Monoclinic In2Ga2PSb3 from first principles

In2Ga2PSb3 was built from In2Ga2PAs3 (C2; itself made from InAs by substitution) by replacing As by Sb.

PBE: plane-wave DFT (VASP), gave the structure
PET-MAD-S 1.6+D3(BJ): machine-learned potential, relaxed for itself

Computing times, on virtual CPUs of a shared server
Method | k-points | One run
PBE (VASP) | 5×5×5 | 3.9 min on 1 CPU
r2SCAN (VASP) | 5×5×5 | 6.8 min on 4 CPUs
HSE06 (VASP) | 3×3×3 | 4.1 min on 16 CPUs
PET-MAD-S 1.6+D3(BJ) | n/a | under 1 s on 1 CPU
One run is the wall time to compute the 8-atom cell from scratch, at fixed geometry with those k-points, plus any analysis of its bands, orbitals and charges, which differs between methods.

The formation energy's elemental references include orthorhombic P.

data_In2Ga2PSb3
_symmetry_space_group_name_H-M 'C2'
_symmetry_Int_Tables_number 5
_cell_length_a 13.847
_cell_length_b 6.266
_cell_length_c 6.258
_cell_angle_alpha 90
_cell_angle_beta 116.4
_cell_angle_gamma 90
loop_
_atom_site_label
_atom_site_fract_x
_atom_site_fract_y
_atom_site_fract_z
P1 0 0.5219 0.5
Ga1 0.3827 0.2322 0.6123
Sb1 0 0.9765 0
Sb2 0.2501 0.4993 0.2741
In1 0.1195 0.2694 0.853

In has 1 P at 2.62 and 3 Sb at 2.83 to 2.88 Å; Ga has 1 P at 2.43 and 3 Sb at 2.68 to 2.71 Å.

Method | Formation energy (eV/atom) | Volume per atom (Å³) | Bulk modulus (GPa)
PBE | −0.158 | 30.40 | n/a
PET-MAD-S 1.6+D3(BJ) | −0.230 | 28.79 | 52

It has no band gap in PBE.

At 0 K, PET-MAD-S 1.6+D3(BJ) finds no imaginary vibration in a supercell of 64 atoms.